Relaxed structures: VHfTaO6

Films of VHfTaO6 with (100) faces were cut to different thicknesses. Each has the bulk's composition, and bare surfaces. The in-plane lattice was held at the bulk's, and all atoms relaxed.

The (100) surface of VHfTaO6 (P42nm), 4.7 Å film, spin-polarized, relaxed in HSE06:
18
Lattice="4.7274 0 0 0 9.3077 0 0 0 17.2783" pbc="T T F"
O 0.696 1.581 6.467
O 0.8 7.635 6.481
O 0.845 4.697 6.573
V 0.238 3.08 7.417
Ta 0.227 6.171 7.519
Hf 0.193 9.284 7.476
O 3.696 7.665 8.224
O 3.73 1.551 8.311
O 3.756 4.663 8.27
O 1.393 0.009 9.008
O 1.367 6.205 8.967
O 1.333 3.011 9.054
Ta 2.591 1.517 9.759
Hf 2.557 4.63 9.802
V 2.602 7.734 9.861
O 3.208 0.043 10.705
O 3.163 2.982 10.797
O 3.06 6.235 10.811

The (100) surface of VHfTaO6 (P42nm), 4.7 Å film, spin-polarized, relaxed in PBEsol:
18
Lattice="4.7305 0 0 0 9.1823 0 0 0 17.2783" pbc="T T F"
O 0.728 1.566 6.452
O 0.758 7.539 6.455
O 0.866 4.599 6.587
V 0.251 3.025 7.408
Ta 0.222 6.087 7.532
Hf 0.181 9.165 7.492
O 3.682 7.564 8.246
O 3.74 1.576 8.292
O 3.762 4.583 8.273
O 1.317 2.973 9.032
O 1.375 6.167 8.987
O 1.397 9.174 9.005
Ta 2.588 1.495 9.746
Hf 2.546 4.574 9.786
V 2.616 7.616 9.871
O 3.232 0.007 10.691
O 3.124 2.948 10.823
O 3.093 6.157 10.826

The (100) surface of VHfTaO6 (P42nm), 4.7 Å film, spin-polarized, relaxed in r2SCAN:
18
Lattice="4.7321 0 0 0 9.2992 0 0 0 17.2783" pbc="T T F"
O 0.745 1.575 6.478
O 0.803 7.627 6.487
O 0.851 4.686 6.584
V 0.239 3.076 7.407
Ta 0.22 6.169 7.535
Hf 0.189 9.277 7.477
O 3.685 7.657 8.223
O 3.72 1.564 8.281
O 3.745 4.655 8.267
O 1.379 0.005 9.012
O 1.354 6.213 8.997
O 1.319 3.008 9.056
Ta 2.586 1.519 9.743
Hf 2.555 4.627 9.801
V 2.605 7.726 9.872
O 3.217 0.037 10.694
O 3.169 2.977 10.791
O 3.111 6.225 10.801

The (100) surface of VHfTaO6 (P42nm), 7.1 Å film, spin-polarized, relaxed in HSE06:
27
Lattice="4.7274 0 0 0 9.3077 0 0 0 19.6435" pbc="T T F"
O 0.56 1.585 6.438
O 0.55 7.632 6.441
O 0.754 4.685 6.575
V 0.082 3.067 7.386
Hf 0.049 0.001 7.483
Ta 0.117 6.148 7.521
O 3.653 4.706 8.24
O 3.645 1.525 8.347
O 3.626 7.677 8.331
O 1.411 0.007 8.916
O 1.354 6.217 8.921
O 1.368 3.005 8.96
Ta 2.364 1.544 9.822
Hf 2.364 4.602 9.822
V 2.364 7.749 9.822
O 3.316 0.007 10.728
O 3.359 3.005 10.684
O 3.374 6.217 10.722
O 1.082 1.525 11.296
O 1.101 7.677 11.313
O 1.075 4.706 11.404
Ta 4.611 6.148 12.123
Hf 4.679 0.001 12.161
V 4.646 3.067 12.258
O 3.973 4.685 13.068
O 4.168 1.585 13.205
O 4.178 7.632 13.203

The (100) surface of VHfTaO6 (P42nm), 7.1 Å film, spin-polarized, relaxed in PBEsol:
27
Lattice="4.7305 0 0 0 9.1823 0 0 0 19.6435" pbc="T T F"
O 0.518 1.618 6.411
O 0.555 7.535 6.404
O 0.781 4.575 6.595
V 0.118 3.028 7.406
Ta 0.106 6.075 7.518
Hf 0.026 9.175 7.488
O 3.646 4.608 8.219
O 3.657 1.524 8.343
O 3.625 7.574 8.303
O 1.35 2.962 8.938
O 1.336 6.147 8.929
O 1.395 9.174 8.885
Ta 2.365 1.505 9.822
Hf 2.365 4.555 9.822
V 2.365 7.649 9.822
O 3.381 2.962 10.705
O 3.395 6.147 10.714
O 3.335 9.174 10.758
O 1.073 1.524 11.301
O 1.105 7.574 11.341
O 1.084 4.608 11.425
Ta 4.625 6.075 12.125
V 4.613 3.028 12.238
Hf 4.704 9.175 12.156
O 3.949 4.575 13.048
O 4.212 1.618 13.233
O 4.175 7.535 13.239

The (100) surface of VHfTaO6 (P42nm), 7.1 Å film, spin-polarized, relaxed in r2SCAN:
27
Lattice="4.7321 0 0 0 9.2992 0 0 0 19.6435" pbc="T T F"
O 0.553 7.629 6.437
O 0.613 1.582 6.455
O 0.762 4.67 6.575
V 0.086 3.065 7.384
Hf 0.051 0.003 7.486
Ta 0.112 6.143 7.521
O 3.64 4.705 8.231
O 3.635 1.531 8.323
O 3.619 7.671 8.326
O 1.396 0.002 8.929
O 1.342 6.21 8.93
O 1.353 3.001 8.969
Ta 2.366 1.545 9.822
Hf 2.366 4.598 9.822
V 2.366 7.739 9.822
O 3.336 0.002 10.714
O 3.379 3.001 10.675
O 3.39 6.21 10.713
O 1.097 1.531 11.321
O 1.114 7.671 11.317
O 1.092 4.705 11.413
Ta 4.62 6.143 12.123
Hf 4.681 0.003 12.157
V 4.646 3.065 12.259
O 3.971 4.67 13.068
O 4.119 1.582 13.189
O 4.179 7.629 13.207

The (100) surface of VHfTaO6 (P42nm), 9.5 Å film, spin-polarized, relaxed in HSE06:
36
Lattice="4.7274 0 0 0 9.3077 0 0 0 22.0087" pbc="T T F"
O 0.58 1.585 6.417
O 0.606 7.633 6.441
O 0.843 4.691 6.57
V 0.166 3.073 7.392
Hf 0.111 0.005 7.48
Ta 0.195 6.14 7.514
O 3.722 4.692 8.221
O 3.683 7.678 8.328
O 3.725 1.533 8.376
O 1.475 0.006 8.901
O 1.451 3.006 8.933
O 1.429 6.222 8.911
Ta 2.438 1.536 9.815
Hf 2.47 4.627 9.824
V 2.475 7.74 9.804
O 3.322 0.013 10.722
O 3.369 3.008 10.734
O 3.398 6.196 10.749
O 1.034 1.543 11.26
O 0.958 4.667 11.286
O 1.005 7.662 11.275
V 0.111 3.086 12.204
Ta 0.074 6.19 12.193
Hf 0.106 9.281 12.184
O 3.793 1.568 13.098
O 3.839 4.659 13.108
O 3.815 7.66 13.076
O 1.361 6.187 13.632
O 1.32 3.024 13.681
O 1.358 0.038 13.788
Ta 2.559 1.487 14.494
Hf 2.474 4.659 14.528
V 2.53 7.727 14.617
O 3.207 0.037 15.438
O 2.97 2.979 15.568
O 2.943 6.239 15.591

The (100) surface of VHfTaO6 (P42nm), 9.5 Å film, spin-polarized, relaxed in PBEsol:
36
Lattice="4.7305 0 0 0 9.1823 0 0 0 22.0087" pbc="T T F"
O 0.567 1.641 6.418
O 0.595 7.544 6.39
O 0.874 4.571 6.596
V 0.201 3.038 7.425
Ta 0.181 6.075 7.501
Hf 0.082 9.18 7.497
O 3.71 4.586 8.162
O 3.699 7.57 8.315
O 3.724 1.532 8.354
O 1.416 2.954 8.904
O 1.417 6.161 8.894
O 1.465 9.17 8.866
Ta 2.445 1.487 9.837
Hf 2.475 4.575 9.798
V 2.449 7.641 9.816
O 3.363 0.002 10.74
O 3.391 2.973 10.702
O 3.426 6.116 10.728
O 1.06 1.525 11.281
O 0.997 4.593 11.268
O 1.025 7.564 11.307
V 0.084 3.049 12.193
Ta 0.08 6.078 12.172
Hf 0.11 9.166 12.211
O 3.783 1.57 13.114
O 3.83 4.579 13.143
O 3.781 7.546 13.105
O 1.333 2.979 13.693
O 1.359 6.123 13.655
O 1.344 9.177 13.847
Ta 2.546 1.484 14.508
Hf 2.447 4.589 14.511
V 2.566 7.629 14.583
O 3.24 9.162 15.412
O 2.961 2.953 15.618
O 2.932 6.232 15.591

The (100) surface of VHfTaO6 (P42nm), 9.5 Å film, spin-polarized, relaxed in r2SCAN:
36
Lattice="4.7321 0 0 0 9.2992 0 0 0 22.0087" pbc="T T F"
O 0.601 1.584 6.407
O 0.608 7.624 6.437
O 0.858 4.676 6.583
V 0.17 3.068 7.385
Hf 0.109 0.008 7.477
Ta 0.191 6.135 7.521
O 3.706 4.69 8.208
O 3.673 7.673 8.322
O 3.727 1.54 8.358
O 1.467 0.009 8.891
O 1.439 3.002 8.932
O 1.416 6.223 8.93
Ta 2.435 1.538 9.808
Hf 2.473 4.626 9.825
V 2.478 7.74 9.807
O 3.335 0 10.713
O 3.385 3.006 10.723
O 3.418 6.18 10.744
O 1.052 1.531 11.265
O 0.969 4.65 11.296
O 1.019 7.655 11.286
V 0.112 3.09 12.202
Ta 0.069 6.188 12.201
Hf 0.107 9.275 12.183
O 3.782 1.573 13.078
O 3.833 4.658 13.117
O 3.805 7.651 13.077
O 1.307 3.024 13.686
O 1.361 6.19 13.65
O 1.34 0.041 13.801
Ta 2.557 1.486 14.488
Hf 2.475 4.658 14.532
V 2.536 7.717 14.623
O 3.224 0.026 15.426
O 2.974 2.974 15.571
O 2.967 6.234 15.601
